Relaxed structures: CoPtGeSi

Biaxial strain was applied to CoPtGeSi in the (001) plane. Positive strain is tensile. Indices refer to the conventional cell of the ordered crystal (Pm). The atoms and the rest of the lattice relaxed, so that the only stress is the imposed one.

CoPtGeSi (Pm), -1.5% biaxial strain in the (001) plane, relaxed in PBE (VASP):
{"group": "Pm", "cell": {"a": 5.286, "b": 3.476, "c": 6.154, "beta": 90.63}, "sites": [["Co", "1a", 0.9991, 0, 0.8072], ["Co", "1b", 0.4955, 0.5, 0.2935], ["Ge", "1b", 0.3073, 0.5, 0.9234], ["Ge", "1b", 0.8306, 0.5, 0.5858], ["Pt", "1a", 0.5038, 0, 0.6927], ["Pt", "1b", 0.9889, 0.5, 0.2016], ["Si", "1a", 0.1998, 0, 0.4142], ["Si", "1a", 0.675, 0, 0.0817]]}

CoPtGeSi (Pm), -0.75% biaxial strain in the (001) plane, relaxed in PBE (VASP):
{"group": "Pm", "cell": {"a": 5.326, "b": 3.502, "c": 6.107, "beta": 90.63}, "sites": [["Co", "1a", 0.9995, 0, 0.8069], ["Co", "1b", 0.4959, 0.5, 0.2937], ["Ge", "1b", 0.3086, 0.5, 0.9224], ["Ge", "1b", 0.8296, 0.5, 0.5873], ["Pt", "1a", 0.5041, 0, 0.6916], ["Pt", "1b", 0.9893, 0.5, 0.2008], ["Si", "1a", 0.1973, 0, 0.4143], ["Si", "1a", 0.6757, 0, 0.0829]]}

CoPtGeSi (Pm), +0.75% biaxial strain in the (001) plane, relaxed in PBE (VASP):
{"group": "Pm", "cell": {"a": 5.407, "b": 3.555, "c": 6.017, "beta": 90.64}, "sites": [["Co", "1a", 0.9998, 0, 0.8066], ["Co", "1b", 0.4974, 0.5, 0.294], ["Ge", "1b", 0.3112, 0.5, 0.9204], ["Ge", "1b", 0.8273, 0.5, 0.5901], ["Pt", "1a", 0.5043, 0, 0.6895], ["Pt", "1b", 0.9904, 0.5, 0.1993], ["Si", "1a", 0.1923, 0, 0.4149], ["Si", "1a", 0.6772, 0, 0.0852]]}

CoPtGeSi (Pm), +1.5% biaxial strain in the (001) plane, relaxed in PBE (VASP):
{"group": "Pm", "cell": {"a": 5.447, "b": 3.581, "c": 5.974, "beta": 90.65}, "sites": [["Co", "1a", 0.9997, 0, 0.8066], ["Co", "1b", 0.4985, 0.5, 0.2939], ["Ge", "1b", 0.3124, 0.5, 0.9194], ["Ge", "1b", 0.8262, 0.5, 0.5916], ["Pt", "1a", 0.5042, 0, 0.6883], ["Pt", "1b", 0.9912, 0.5, 0.1986], ["Si", "1a", 0.1897, 0, 0.4152], ["Si", "1a", 0.678, 0, 0.0863]]}

CoPtGeSi (Pm), +1.5% biaxial strain in the (001) plane, other dimensions held, relaxed in PBE (VASP):
{"group": "Pm", "cell": {"a": 5.447, "b": 3.581, "c": 6.062, "beta": 90.64}, "sites": [["Co", "1a", 0.9979, 0, 0.8063], ["Co", "1b", 0.4992, 0.5, 0.2923], ["Ge", "1b", 0.3102, 0.5, 0.9204], ["Ge", "1b", 0.8254, 0.5, 0.5902], ["Pt", "1a", 0.5026, 0, 0.6903], ["Pt", "1b", 0.9922, 0.5, 0.201], ["Si", "1a", 0.1934, 0, 0.4146], ["Si", "1a", 0.6791, 0, 0.0848]]}
